Hexagonal RuNbCN from first principles

This crystal was built from TaNbCN (P3m1; itself made from NbN by substitution) by replacing Ta by Hf, then replacing Hf by Ru.

Method
PBEsol: plane-wave DFT (Quantum ESPRESSO), gave the structure
PET-OMAD-S: machine-learned potential, relaxed for itself

Computing times, on virtual CPUs of a shared server
Method | k-points | One run
PBEsol (Quantum ESPRESSO) | 12×12×9 | 87 s on 1 CPU
r2SCAN (VASP) | 12×12×9 | not given
PET-OMAD-S | n/a | under 1 s on 1 CPU
One run is the wall time to compute the 4-atom cell from scratch, at fixed geometry with those k-points, plus any analysis of its bands, orbitals and charges, which differs between methods.

A machine-learned potential finds that this structure, once disturbed, distorts and gains at least 29 meV per atom. The density of states is a broadened average over interpolated bands, and can be 20% or more from the value at the Fermi level itself. The formation energy's elemental references include diamond-cubic C. The Fermi velocity is from interpolated bands, which at times puts it 10 to 20% too low.

Structure
Hexagonal, P-6m2 (No. 187), with a = 3.522 Å, c = 4.400 Å
C 1f (2/3, 1/3, 1/2)
N 1c (1/3, 2/3, 0)
Nb 1e (2/3, 1/3, 0)
Ru 1d (1/3, 2/3, 1/2)

Properties
Property | Method and value
Formation energy (eV/atom) | PBEsol gives −0.101, PET-OMAD-S gives −0.141
Volume per atom (Å³) | PBEsol gives 11.82, PET-OMAD-S gives 11.80
Bulk modulus (GPa) | PET-OMAD-S gives 261
Density of states at E_F (states/eV per atom) | PBEsol gives 0.74
Mean Fermi velocity (10⁵ m/s) | PBEsol gives 3.8

It has no band gap in PBEsol, and the states at the Fermi level are mainly Ru d and Nb d.

Stability
At 0 K, PET-OMAD-S finds it unstable, with imaginary vibration at the zone centre (down to 120i cm⁻¹).